Crystal record: KLi2Sb (Pmmn)

The starting structure is a calculated one, made by putting other elements into a structure from the Materials Project or the Crystallography Open Database and relaxing it with the learned potential PET-OMat.

How was it computed?
Structure relaxed by HSE06 in our DFT code. Also run on that structure: G0W0@r2SCAN (VASP). Relaxed separately: r2SCAN (our DFT code).

Computing times, on virtual CPUs of a shared AMD EPYC server
Method | k-points | One run
HSE06 (our DFT code) | 5×4×4 | 60 s on 2 CPUs
HSE06 (VASP) | 3×3×3 | not given
r2SCAN (our DFT code) | 5×4×4 | 34 s on 1 CPU
r2SCAN+rVV10 (VASP) | 5×4×4 | not given
TASK (VASP) | 5×4×4 | not given
HISS+SOC (our DFT code) | 3×3×3 | 2.5 min on 2 CPUs
G0W0@r2SCAN (VASP) | 4×3×3 | not given
One run is the wall time to compute the 8-atom cell from scratch, at fixed geometry with those k-points, plus any analysis of its bands, orbitals and charges, which differs between methods. Semilocal runs correct the energies, forces and stresses of HSE06 (VASP) and HISS+SOC (our DFT code) for a coarse k-mesh, and a single run's time leaves them out.

The G0W0@r2SCAN gap is rough, as its basis and k-mesh aren't fully converged. Spin-orbit coupling is left out of the properties listed below, though the crystal holds Sb.

Where are the atoms?
The crystal is orthorhombic (Pmmn). Its primitive cell in fractional coordinates:
a, b, c = 4.754, 7.093, 6.528 Å; α, β, γ = 90°, 90°, 90°
Li 0.5 0.3041 0.599
Li 0 0.1958 0.401
Li 0.5 0.6958 0.599
Li 0 0.8042 0.401
K 0.5 0.5 0.1072
K 0 0 0.8928
Sb 0.5 0 0.3282
Sb 0 0.5 0.6718

What does the calculation predict?
Property | Method and value
Band gap (eV) | HSE06 gives 1.47, G0W0@r2SCAN gives 1.92, r2SCAN gives 1.38
Formation energy (eV/atom) | HSE06 gives −0.658, r2SCAN gives −0.698
Volume per atom (Å³) | HSE06 gives 27.52, r2SCAN gives 27.58
Harmonic-mean electron mass (m_e) | r2SCAN gives 0.298
Harmonic-mean hole mass (m_e) | r2SCAN gives 0.39

In HSE06 the gap is direct; the valence edge is mainly Sb p; the conduction edge is mainly Sb s. TASK in the program VASP disagrees on the harmonic-mean electron mass, giving 0.663 m_e. Local-orbital PBEsol in the program PySCF disagrees on the band gap, giving 0.83 eV.

What is known of its stability?
At 0 K, PBEsol in the program VASP finds no imaginary vibration at the zone centre.